Trigonal Nb4CrN5 from first principles

Nb4CrN5 was built from Nb4VN5 (R-3m; itself made from NbN by substitution) by replacing V by Cr.

Method
LDA: plane-wave DFT (VASP), gave the structure
PET-OMat-S: machine-learned potential, relaxed for itself

Computing times, on virtual CPUs of a shared server
Method | k-points | One run
LDA (VASP) | 11×11×11 | 3 min on 12 CPUs
PET-OMat-S | n/a | under 1 s on 1 CPU
One run is the wall time to compute the 10-atom cell from scratch, at fixed geometry with those k-points, plus any analysis of its bands, orbitals and charges, which differs between methods.

A machine-learned potential finds that this structure, once disturbed, distorts and gains at least 60 meV per atom. The density of states is a broadened average over interpolated bands, and can be 20% or more from the value at the Fermi level itself. The spins were started parallel, and another order may lie lower.

Structure
The crystal is trigonal (R-3m). Its primitive cell in extended XYZ format, in Å:
10
Lattice="1.5268 2.6444 0 -1.5268 2.6444 0 0 -1.763 12.2363" pbc="T T T"
N 0 3.526 5.075
N 0 1.763 2.557
N 0 0 0
N 0 1.763 9.679
N 0 0 7.161
Cr 0 1.763 6.118
Nb 0 0 3.812
Nb 0 3.526 1.289
Nb 0 0 10.948
Nb 0 3.526 8.425

Stability
At 0 K, PET-OMat-S finds it unstable, with imaginary vibration at the zone centre (down to 55i cm⁻¹).

Properties
Property | LDA | PET-OMat-S
Formation energy (eV/atom) | −1.269 | −0.813
Spin moment per atom (μB) | 0.15 | n/a
Volume per atom (Å³) | 9.88 | 10.56
Bulk modulus (GPa) | n/a | 270
Density of states at E_F (states/eV per atom) | 0.48 | n/a

It has no band gap in LDA, and the states at the Fermi level are mainly Nb d and Cr d.